Relaxed structures: Ti3InN

In Ti3InN, one Ti atom in 24 was replaced by As or Y. All runs used one cell of 40 atoms, in which the atoms and the lattice relaxed.

Ti3InN (Pm-3m), relaxed in r2SCAN+D3(BJ)-ATM:
{"group": "Pm-3m", "cell": {"a": 4.167}, "sites": [["In", "1a", 0, 0, 0], ["N", "1b", 0.5, 0.5, 0.5], ["Ti", "3c", 0, 0.5, 0.5]]}

As substituting for Ti in Ti3InN (Pm-3m), 1 in 24, relaxed in r2SCAN:
{"group": "P4mm", "cell": {"a": 8.384, "c": 8.406}, "sites": [["As", "1b", 0.5, 0.5, 0.9513], ["In", "4d", 0.2433, 0.2433, 0.0035], ["In", "4d", 0.2514, 0.2514, 0.5018], ["N", "1a", 0, 0, 0.2535], ["N", "1a", 0, 0, 0.7523], ["N", "1b", 0.5, 0.5, 0.2373], ["N", "1b", 0.5, 0.5, 0.715], ["N", "2c", 0, 0.5, 0.2528], ["N", "2c", 0, 0.5, 0.755], ["Ti", "1a", 0, 0, 0.0033], ["Ti", "1a", 0, 0, 0.5028], ["Ti", "1b", 0.5, 0.5, 0.4851], ["Ti", "2c", 0, 0.5, 0.0049], ["Ti", "2c", 0, 0.5, 0.5047], ["Ti", "4e", 0, 0.2494, 0.2547], ["Ti", "4e", 0, 0.2499, 0.752], ["Ti", "4f", 0.2487, 0.5, 0.7633], ["Ti", "4f", 0.2501, 0.5, 0.2443]]}

As substituting for Ti in Ti3InN (Pm-3m), 1 in 24, relaxed in PBEsol:
{"group": "P4mm", "cell": {"a": 8.32, "c": 8.329}, "sites": [["As", "1b", 0.5, 0.5, 0.962], ["In", "4d", 0.2435, 0.2435, 0.003], ["In", "4d", 0.2514, 0.2514, 0.5017], ["N", "1a", 0, 0, 0.2534], ["N", "1a", 0, 0, 0.7522], ["N", "1b", 0.5, 0.5, 0.2367], ["N", "1b", 0.5, 0.5, 0.7185], ["N", "2c", 0, 0.5, 0.2527], ["N", "2c", 0, 0.5, 0.7548], ["Ti", "1a", 0, 0, 0.003], ["Ti", "1a", 0, 0, 0.5027], ["Ti", "1b", 0.5, 0.5, 0.4855], ["Ti", "2c", 0, 0.5, 0.0044], ["Ti", "2c", 0, 0.5, 0.5041], ["Ti", "4e", 0, 0.2496, 0.2542], ["Ti", "4e", 0, 0.25, 0.7514], ["Ti", "4f", 0.2494, 0.5, 0.7616], ["Ti", "4f", 0.2497, 0.5, 0.2449]]}

As substituting for Ti in Ti3InN (Pm-3m), 1 in 24, relaxed in r2SCAN+D3(BJ)-ATM:
{"group": "P4mm", "cell": {"a": 8.36, "c": 8.366}, "sites": [["As", "1b", 0.5, 0.5, 0.9541], ["In", "4d", 0.2431, 0.2431, 0.0034], ["In", "4d", 0.2516, 0.2516, 0.5018], ["N", "1a", 0, 0, 0.2536], ["N", "1a", 0, 0, 0.7523], ["N", "1b", 0.5, 0.5, 0.2363], ["N", "1b", 0.5, 0.5, 0.7151], ["N", "2c", 0, 0.5, 0.2527], ["N", "2c", 0, 0.5, 0.7546], ["Ti", "1a", 0, 0, 0.0032], ["Ti", "1a", 0, 0, 0.5029], ["Ti", "1b", 0.5, 0.5, 0.4847], ["Ti", "2c", 0, 0.5, 0.0046], ["Ti", "2c", 0, 0.5, 0.5045], ["Ti", "4e", 0, 0.2494, 0.2549], ["Ti", "4e", 0, 0.2499, 0.7516], ["Ti", "4f", 0.2492, 0.5, 0.7637], ["Ti", "4f", 0.2499, 0.5, 0.2441]]}

Y substituting for Ti in Ti3InN (Pm-3m), 1 in 24, spin-polarized, relaxed in r2SCAN:
{"group": "P4/mmm", "cell": {"a": 8.28, "c": 8.76}, "sites": [["In", "4j", 0.2553, 0.2553, 0], ["In", "4k", 0.2518, 0.2518, 0.5], ["N", "2g", 0, 0, 0.264], ["N", "2h", 0.5, 0.5, 0.2511], ["N", "4i", 0, 0.5, 0.2497], ["Ti", "1b", 0, 0, 0.5], ["Ti", "1c", 0.5, 0.5, 0], ["Ti", "1d", 0.5, 0.5, 0.5], ["Ti", "2e", 0, 0.5, 0.5], ["Ti", "2f", 0, 0.5, 0], ["Ti", "8s", 0, 0.253, 0.258], ["Ti", "8t", 0.2512, 0.5, 0.2517], ["Y", "1a", 0, 0, 0]]}

Y substituting for Ti in Ti3InN (Pm-3m), 1 in 24, spin-polarized, relaxed in PBEsol (doubtful):
{"group": "P4/mmm", "cell": {"a": 8.236, "c": 8.607}, "sites": [["In", "4j", 0.2552, 0.2552, 0], ["In", "4k", 0.2516, 0.2516, 0.5], ["N", "2g", 0, 0, 0.2637], ["N", "2h", 0.5, 0.5, 0.2508], ["N", "4i", 0, 0.5, 0.2496], ["Ti", "1b", 0, 0, 0.5], ["Ti", "1c", 0.5, 0.5, 0], ["Ti", "1d", 0.5, 0.5, 0.5], ["Ti", "2e", 0, 0.5, 0.5], ["Ti", "2f", 0, 0.5, 0], ["Ti", "8s", 0, 0.2526, 0.2563], ["Ti", "8t", 0.2505, 0.5, 0.251], ["Y", "1a", 0, 0, 0]]}

Y substituting for Ti in Ti3InN (Pm-3m), 1 in 24, spin-polarized, relaxed in r2SCAN+D3(BJ)-ATM:
{"group": "P4/mmm", "cell": {"a": 8.255, "c": 8.706}, "sites": [["In", "4j", 0.2552, 0.2552, 0], ["In", "4k", 0.252, 0.252, 0.5], ["N", "2g", 0, 0, 0.2641], ["N", "2h", 0.5, 0.5, 0.2511], ["N", "4i", 0, 0.5, 0.2495], ["Ti", "1b", 0, 0, 0.5], ["Ti", "1c", 0.5, 0.5, 0], ["Ti", "1d", 0.5, 0.5, 0.5], ["Ti", "2e", 0, 0.5, 0.5], ["Ti", "2f", 0, 0.5, 0], ["Ti", "8s", 0, 0.2527, 0.2577], ["Ti", "8t", 0.2509, 0.5, 0.2513], ["Y", "1a", 0, 0, 0]]}
